Relaxed structures: Ta3Nb2W3

In Ta3Nb2W3, every Nb atom was replaced by Ti or Hf. Each began in the structure of Ta3Nb2W3, and the atoms and the lattice relaxed within its symmetry.

Ta3Nb2W3 (Immm), relaxed in r2SCAN:
{"group": "Immm", "cell": {"a": 3.24, "b": 4.603, "c": 18.331}, "sites": [["Nb", "4i", 0, 0, 0.2467], ["Ta", "2a", 0, 0, 0], ["Ta", "4j", 0, 0.5, 0.1219], ["W", "2c", 0, 0, 0.5], ["W", "4j", 0, 0.5, 0.3755]]}

Ta3Nb2W3 (Immm), relaxed in PBEsol:
{"group": "Immm", "cell": {"a": 3.216, "b": 4.566, "c": 18.245}, "sites": [["Nb", "4i", 0, 0, 0.2472], ["Ta", "2a", 0, 0, 0], ["Ta", "4j", 0, 0.5, 0.1223], ["W", "2c", 0, 0, 0.5], ["W", "4j", 0, 0.5, 0.3755]]}

Ta3Nb2W3 (Immm), relaxed in HSE06:
{"group": "Immm", "cell": {"a": 3.242, "b": 4.637, "c": 18.123}, "sites": [["Nb", "4i", 0, 0, 0.246], ["Ta", "2a", 0, 0, 0], ["Ta", "4j", 0, 0.5, 0.1218], ["W", "2c", 0, 0, 0.5], ["W", "4j", 0, 0.5, 0.3747]]}

Ta3Nb2W3 (Immm), relaxed in HISS:
{"group": "Immm", "cell": {"a": 3.247, "b": 4.644, "c": 18.059}, "sites": [["Nb", "4i", 0, 0, 0.2453], ["Ta", "2a", 0, 0, 0], ["Ta", "4j", 0, 0.5, 0.1216], ["W", "2c", 0, 0, 0.5], ["W", "4j", 0, 0.5, 0.3745]]}

Ta3Ti2W3 (Immm), relaxed in PBEsol:
{"group": "Immm", "cell": {"a": 3.203, "b": 4.523, "c": 18.204}, "sites": [["Ta", "2a", 0, 0, 0], ["Ta", "4j", 0, 0.5, 0.125], ["Ti", "4i", 0, 0, 0.243], ["W", "2c", 0, 0, 0.5], ["W", "4j", 0, 0.5, 0.3743]]}

Ta3Ti2W3 (Immm), relaxed in HSE06:
{"group": "Immm", "cell": {"a": 3.242, "b": 4.51, "c": 18.44}, "sites": [["Ta", "2a", 0, 0, 0], ["Ta", "4j", 0, 0.5, 0.1252], ["Ti", "4i", 0, 0, 0.2395], ["W", "2c", 0, 0, 0.5], ["W", "4j", 0, 0.5, 0.3748]]}

Ta3Ti2W3 (Immm), relaxed in HISS:
{"group": "Immm", "cell": {"a": 3.252, "b": 4.502, "c": 18.361}, "sites": [["Ta", "2a", 0, 0, 0], ["Ta", "4j", 0, 0.5, 0.1252], ["Ti", "4i", 0, 0, 0.2397], ["W", "2c", 0, 0, 0.5], ["W", "4j", 0, 0.5, 0.3747]]}

Ta3Hf2W3 (Immm), relaxed in PBEsol:
{"group": "Immm", "cell": {"a": 3.253, "b": 4.646, "c": 18.551}, "sites": [["Hf", "4i", 0, 0, 0.2419], ["Ta", "2a", 0, 0, 0], ["Ta", "4j", 0, 0.5, 0.1194], ["W", "2c", 0, 0, 0.5], ["W", "4j", 0, 0.5, 0.3809]]}

Ta3Hf2W3 (Immm), relaxed in HSE06:
{"group": "Immm", "cell": {"a": 3.343, "b": 4.663, "c": 18.577}, "sites": [["Hf", "4i", 0, 0, 0.2352], ["Ta", "2a", 0, 0, 0], ["Ta", "4j", 0, 0.5, 0.1186], ["W", "2c", 0, 0, 0.5], ["W", "4j", 0, 0.5, 0.3836]]}

Ta3Hf2W3 (Immm), relaxed in HISS:
{"group": "Immm", "cell": {"a": 3.354, "b": 4.647, "c": 18.569}, "sites": [["Hf", "4i", 0, 0, 0.2345], ["Ta", "2a", 0, 0, 0], ["Ta", "4j", 0, 0.5, 0.1186], ["W", "2c", 0, 0, 0.5], ["W", "4j", 0, 0.5, 0.384]]}

Ta3Hf2W3 (Immm), held on the lattice of Ta3Nb2W3, relaxed in r2SCAN:
{"group": "Immm", "cell": {"a": 3.24, "b": 4.603, "c": 18.33}, "sites": [["Hf", "4i", 0, 0, 0.2418], ["Ta", "2a", 0, 0, 0], ["Ta", "4j", 0, 0.5, 0.12], ["W", "2c", 0, 0, 0.5], ["W", "4j", 0, 0.5, 0.3805]]}

Ta3Hf2W3 (Immm), held on the lattice of Ta3Nb2W3, relaxed in PBEsol:
{"group": "Immm", "cell": {"a": 3.216, "b": 4.566, "c": 18.245}, "sites": [["Hf", "4i", 0, 0, 0.2436], ["Ta", "2a", 0, 0, 0], ["Ta", "4j", 0, 0.5, 0.1202], ["W", "2c", 0, 0, 0.5], ["W", "4j", 0, 0.5, 0.3797]]}

Ta3Hf2W3 (Immm), held on the lattice of Ta3Nb2W3, relaxed in HSE06:
{"group": "Immm", "cell": {"a": 3.241, "b": 4.639, "c": 18.121}, "sites": [["Hf", "4i", 0, 0, 0.2395], ["Ta", "2a", 0, 0, 0], ["Ta", "4j", 0, 0.5, 0.1191], ["W", "2c", 0, 0, 0.5], ["W", "4j", 0, 0.5, 0.3817]]}

Ta3Hf2W3 (Immm), held on the lattice of Ta3Nb2W3, relaxed in HISS:
{"group": "Immm", "cell": {"a": 3.247, "b": 4.645, "c": 18.057}, "sites": [["Hf", "4i", 0, 0, 0.2379], ["Ta", "2a", 0, 0, 0], ["Ta", "4j", 0, 0.5, 0.1192], ["W", "2c", 0, 0, 0.5], ["W", "4j", 0, 0.5, 0.3826]]}
